Relaxed structures: PtNiSi

In PtNiSi, every Pt atom was replaced by Co or Pd. Each began in the structure of PtNiSi, and the atoms and the lattice relaxed within its symmetry.

PtNiSi (P3m1), relaxed in vdW-DF-C09 (SIESTA):
{"group": "P3m1", "cell": {"a": 3.916, "c": 6.007}, "sites": [["Ni", "1a", 0, 0, 0.7867], ["Ni", "1b", "1/3", "2/3", 0.0086], ["Pt", "1b", "1/3", "2/3", 0.5505], ["Pt", "1c", "2/3", "1/3", 0.2791], ["Si", "1a", 0, 0, 0.1592], ["Si", "1c", "2/3", "1/3", 0.716]]}

CoNiSi (P3m1), spin-polarized, unstable to distortion according to a learned potential, relaxed in PBE (VASP):
{"group": "P3m1", "cell": {"a": 3.891, "c": 4.945}, "sites": [["Co", "1b", "1/3", "2/3", 0.5005], ["Co", "1c", "2/3", "1/3", 0.2314], ["Ni", "1a", 0, 0, 0.7707], ["Ni", "1b", "1/3", "2/3", 0.0012], ["Si", "1a", 0, 0, 0.2744], ["Si", "1c", "2/3", "1/3", 0.7217]]}

CoNiSi (P3m1), held on the lattice of PtNiSi, spin-polarized, relaxed in PBE (VASP):
{"group": "P3m1", "cell": {"a": 3.897, "c": 6.272}, "sites": [["Co", "1b", "1/3", "2/3", 0.5151], ["Co", "1c", "2/3", "1/3", 0.2889], ["Ni", "1a", 0, 0, 0.7928], ["Ni", "1b", "1/3", "2/3", 0.0545], ["Si", "1a", 0, 0, 0.1881], ["Si", "1c", "2/3", "1/3", 0.6606]]}
